Relaxed structures: Ca2RuIrSn4

In Ca2RuIrSn4, a fraction x of the Ir atoms was replaced by Co. Every composition used one cell of 16 atoms with 2 of these sites, and the atoms and the lattice relaxed.

Ca2RuIrSn4 (Pm), relaxed in r2SCAN:
{"group": "Pm", "cell": {"a": 4.318, "b": 7.582, "c": 5.86, "beta": 111.62}, "sites": [["Ca", "1a", 0.9983, 0, 0.9969], ["Ca", "1b", 0.8662, 0.5, 0.7324], ["Ir", "1b", 0.1456, 0.5, 0.2911], ["Ru", "1a", 0.7212, 0, 0.4424], ["Sn", "2c", 0.2872, 0.2017, 0.5743], ["Sn", "2c", 0.5803, 0.2964, 0.1605]]}

Ca2RuIrSn4 (Pm), relaxed in PBEsol:
{"group": "Pm", "cell": {"a": 4.293, "b": 7.54, "c": 5.797, "beta": 111.72}, "sites": [["Ca", "1a", 0.9995, 0, 0.9991], ["Ca", "1b", 0.8651, 0.5, 0.7303], ["Ir", "1b", 0.1453, 0.5, 0.2907], ["Ru", "1a", 0.7215, 0, 0.4428], ["Sn", "2c", 0.2886, 0.202, 0.5771], ["Sn", "2c", 0.5788, 0.2958, 0.1576]]}

Ca4Ru2CoIrSn8 (Cm), relaxed in PBEsol:
{"group": "Cm", "cell": {"a": 8.528, "b": 14.914, "c": 5.807, "beta": 111.56}, "sites": [["Ca", "2a", 0.1836, 0.5, 0.7373], ["Ca", "2a", 0.1842, 0, 0.7332], ["Ca", "4b", 0.2493, 0.2466, 0.9977], ["Co", "2a", 0.3221, 0.5, 0.2896], ["Ir", "2a", 0.3233, 0, 0.2917], ["Ru", "4b", 0.1106, 0.2495, 0.4422], ["Sn", "4b", 0.0321, 0.0998, 0.1582], ["Sn", "4b", 0.0472, 0.3998, 0.1597], ["Sn", "4b", 0.3924, 0.355, 0.5716], ["Sn", "4b", 0.3949, 0.1495, 0.5771]]}

Ca2RuCoSn4 (Pm), relaxed in r2SCAN:
{"group": "Pm", "cell": {"a": 4.256, "b": 7.441, "c": 5.881, "beta": 111.21}, "sites": [["Ca", "1a", 0.9967, 0, 0.9937], ["Ca", "1b", 0.871, 0.5, 0.7422], ["Co", "1b", 0.146, 0.5, 0.2921], ["Ru", "1a", 0.7208, 0, 0.4414], ["Sn", "2c", 0.2839, 0.2086, 0.5676], ["Sn", "2c", 0.582, 0.304, 0.1639]]}

Ca2RuCoSn4 (Pm), relaxed in PBEsol:
{"group": "Pm", "cell": {"a": 4.231, "b": 7.395, "c": 5.809, "beta": 111.35}, "sites": [["Ca", "1a", 0.9978, 0, 0.9957], ["Ca", "1b", 0.8702, 0.5, 0.7405], ["Co", "1b", 0.1458, 0.5, 0.2917], ["Ru", "1a", 0.7209, 0, 0.4417], ["Sn", "2c", 0.2853, 0.2092, 0.5705], ["Sn", "2c", 0.5805, 0.3035, 0.1608]]}
